Relaxed structures: Mo3N2

In Mo3N2, every Mo atom was replaced by Ti, Cr or W. Each began in the structure of Mo3N2, and the atoms and the lattice relaxed within its symmetry.

Mo3N2 (R-3m), relaxed in rVV10 (VASP):
{"group": "R-3m", "cell": {"a": 2.889, "c": 24.158}, "sites": [["Mo", "3a", 0, 0, 0], ["Mo", "6c", 0, 0, 0.118], ["N", "6c", 0, 0, 0.2723]]}

Mo3N2 (R-3m), relaxed in MS0 (VASP):
{"group": "R-3m", "cell": {"a": 2.849, "c": 23.85}, "sites": [["Mo", "3a", 0, 0, 0], ["Mo", "6c", 0, 0, 0.118], ["N", "6c", 0, 0, 0.2723]]}

Mo3N2 (R-3m), relaxed in LDA (CP2K):
{"group": "R-3m", "cell": {"a": 2.825, "c": 23.634}, "sites": [["Mo", "3a", 0, 0, 0], ["Mo", "6c", 0, 0, 0.1179], ["N", "6c", 0, 0, 0.2724]]}

Ti3N2 (R-3m), unstable to distortion according to a learned potential, relaxed in r2SCAN (our DFT code):
{"group": "R-3m", "cell": {"a": 2.938, "c": 22.879}, "sites": [["N", "6c", 0, 0, 0.2776], ["Ti", "3a", 0, 0, 0], ["Ti", "6c", 0, 0, 0.1141]]}

Ti3N2 (R-3m), unstable to distortion according to a learned potential, relaxed in PBEsol (our DFT code):
{"group": "R-3m", "cell": {"a": 2.909, "c": 22.867}, "sites": [["N", "6c", 0, 0, 0.2773], ["Ti", "3a", 0, 0, 0], ["Ti", "6c", 0, 0, 0.1139]]}

Ti3N2 (R-3m), unstable to distortion according to a learned potential, relaxed in r2SCAN+rVV10 (our DFT code):
{"group": "R-3m", "cell": {"a": 2.931, "c": 22.845}, "sites": [["N", "6c", 0, 0, 0.2776], ["Ti", "3a", 0, 0, 0], ["Ti", "6c", 0, 0, 0.1142]]}

Ti3N2 (R-3m), unstable to distortion according to a learned potential, relaxed in HSE06 (our DFT code):
{"group": "R-3m", "cell": {"a": 2.93, "c": 22.687}, "sites": [["N", "6c", 0, 0, 0.2774], ["Ti", "3a", 0, 0, 0], ["Ti", "6c", 0, 0, 0.1141]]}

Cr3N2 (R-3m), relaxed in PBEsol (our DFT code):
{"group": "R-3m", "cell": {"a": 2.633, "c": 21.432}, "sites": [["Cr", "3a", 0, 0, 0], ["Cr", "6c", 0, 0, 0.1181], ["N", "6c", 0, 0, 0.2716]]}

Cr3N2 (R-3m), relaxed in rVV10 (VASP):
{"group": "R-3m", "cell": {"a": 2.685, "c": 21.764}, "sites": [["Cr", "3a", 0, 0, 0], ["Cr", "6c", 0, 0, 0.1184], ["N", "6c", 0, 0, 0.2717]]}

Cr3N2 (R-3m), relaxed in MS0 (VASP):
{"group": "R-3m", "cell": {"a": 2.654, "c": 21.425}, "sites": [["Cr", "3a", 0, 0, 0], ["Cr", "6c", 0, 0, 0.1191], ["N", "6c", 0, 0, 0.2715]]}

Cr3N2 (R-3m), relaxed in r2SCAN+rVV10 (our DFT code):
{"group": "R-3m", "cell": {"a": 2.645, "c": 21.459}, "sites": [["Cr", "3a", 0, 0, 0], ["Cr", "6c", 0, 0, 0.1182], ["N", "6c", 0, 0, 0.2718]]}

Cr3N2 (R-3m), relaxed in HSE06 (our DFT code):
{"group": "R-3m", "cell": {"a": 2.622, "c": 21.408}, "sites": [["Cr", "3a", 0, 0, 0], ["Cr", "6c", 0, 0, 0.118], ["N", "6c", 0, 0, 0.2711]]}

Cr3N2 (R-3m), relaxed in LDA (CP2K):
{"group": "R-3m", "cell": {"a": 2.612, "c": 21.254}, "sites": [["Cr", "3a", 0, 0, 0], ["Cr", "6c", 0, 0, 0.1183], ["N", "6c", 0, 0, 0.2716]]}

W3N2 (R-3m), relaxed in r2SCAN (our DFT code):
{"group": "R-3m", "cell": {"a": 2.839, "c": 24.246}, "sites": [["N", "6c", 0, 0, 0.2721], ["W", "3a", 0, 0, 0], ["W", "6c", 0, 0, 0.1186]]}

W3N2 (R-3m), relaxed in PBEsol (our DFT code):
{"group": "R-3m", "cell": {"a": 2.833, "c": 24.06}, "sites": [["N", "6c", 0, 0, 0.2723], ["W", "3a", 0, 0, 0], ["W", "6c", 0, 0, 0.1185]]}

W3N2 (R-3m), relaxed in r2SCAN+rVV10 (our DFT code):
{"group": "R-3m", "cell": {"a": 2.833, "c": 24.201}, "sites": [["N", "6c", 0, 0, 0.2721], ["W", "3a", 0, 0, 0], ["W", "6c", 0, 0, 0.1187]]}

W3N2 (R-3m), relaxed in HSE06 (our DFT code):
{"group": "R-3m", "cell": {"a": 2.827, "c": 24.163}, "sites": [["N", "6c", 0, 0, 0.2721], ["W", "3a", 0, 0, 0], ["W", "6c", 0, 0, 0.1183]]}

Cr3N2 (R-3m), held on the lattice of Mo3N2, relaxed in r2SCAN (our DFT code):
{"group": "R-3m", "cell": {"a": 2.851, "c": 23.881}, "sites": [["Cr", "3a", 0, 0, 0], ["Cr", "6c", 0, 0, 0.1084], ["N", "6c", 0, 0, 0.2743]]}

Cr3N2 (R-3m), held on the lattice of Mo3N2, relaxed in PBEsol (our DFT code):
{"group": "R-3m", "cell": {"a": 2.836, "c": 23.71}, "sites": [["Cr", "3a", 0, 0, 0], ["Cr", "6c", 0, 0, 0.1084], ["N", "6c", 0, 0, 0.2742]]}

Cr3N2 (R-3m), held on the lattice of Mo3N2, relaxed in r2SCAN+rVV10 (our DFT code):
{"group": "R-3m", "cell": {"a": 2.844, "c": 23.845}, "sites": [["Cr", "3a", 0, 0, 0], ["Cr", "6c", 0, 0, 0.1089], ["N", "6c", 0, 0, 0.2742]]}

Cr3N2 (R-3m), held on the lattice of Mo3N2, relaxed in HSE06 (our DFT code):
{"group": "R-3m", "cell": {"a": 2.83, "c": 23.737}, "sites": [["Cr", "3a", 0, 0, 0], ["Cr", "6c", 0, 0, 0.1104], ["N", "6c", 0, 0, 0.2724]]}
